Monoclinic Pt3IrSi4 from first principles

This crystal was derived from Pt3NiSi4 (Pm; itself made from PtSi by substitution) by replacing Ni by Ir.

Method
VASP relaxed the cell in PBE, with PBE PAW potentials (Si, Ir, Pt), a 450 eV cutoff, Gaussian smearing of 0.1 eV. A copy was also relaxed with the machine-learned potential PET-OMat-S.

Computing times, on virtual CPUs of a shared server
Method | k-points | One run
PBE (VASP) | 7×10×6 | not given
rSCAN (GPAW) | 7×10×6 | 5.3 min on 8 CPUs
PET-OMat-S | n/a | under 1 s on 1 CPU
One run is the wall time to compute the 8-atom cell from scratch, at fixed geometry with those k-points, plus any analysis of its bands, orbitals and charges, which differs between methods.

The density of states is a broadened average over interpolated bands, and can be 20% or more from the value at the Fermi level itself.

Structure
The crystal is monoclinic (Pm). Its primitive cell in fractional coordinates:
a, b, c = 5.552, 3.61, 6.022 Å; α, β, γ = 90°, 89.63°, 90°
Si 0.6722 0 0.0768
Si 0.3292 0.5 0.9136
Si 0.1827 0 0.4201
Si 0.8109 0.5 0.5879
Ir 0.4974 0 0.6958
Pt 0.5039 0.5 0.3058
Pt 0.998 0 0.8048
Pt 0.0057 0.5 0.1952

Properties
Property | Method and value
Formation energy (eV/atom) | PBE gives −0.706, PET-OMat-S gives −0.704
Volume per atom (Å³) | PBE gives 15.09, PET-OMat-S gives 15.07
Bulk modulus (GPa) | PET-OMat-S gives 187
Density of states at E_F (states/eV per atom) | PBE gives 0.25

It has no band gap in PBE, and the states at the Fermi level are mainly Pt d and Ir d.

Stability
At 0 K, PET-OMat-S finds no imaginary vibration in a supercell of 64 atoms.